Relaxed structures: AgCuO

In AgCuO, every Ag atom was replaced by Li, Na, In or Au. Each began in the structure of AgCuO, and the atoms and the lattice relaxed within its symmetry.

LiCuO (Cmme), relaxed in PBEsol (VASP):
{"group": "Cmme", "cell": {"a": 5.495, "b": 5.988, "c": 4.449}, "sites": [["Cu", "4e", 0.25, 0.25, 0], ["Li", "4d", 0, 0, 0.5], ["O", "4g", 0, 0.25, 0.731]]}

NaCuO (P4/mmm), relaxed in PBEsol (VASP):
{"group": "P4/mmm", "cell": {"a": 3.422, "c": 3.589}, "sites": [["Cu", "1d", 0.5, 0.5, 0.5], ["Na", "1a", 0, 0, 0], ["O", "1c", 0.5, 0.5, 0]]}

AuCuO (Cmme), held on the lattice of AgCuO, relaxed in PBEsol (VASP):
{"group": "Cmme", "cell": {"a": 5.932, "b": 7.559, "c": 3.917}, "sites": [["Au", "4d", 0, 0, 0.5], ["Cu", "4e", 0.25, 0.25, 0], ["O", "4g", 0, 0.25, 0.725]]}
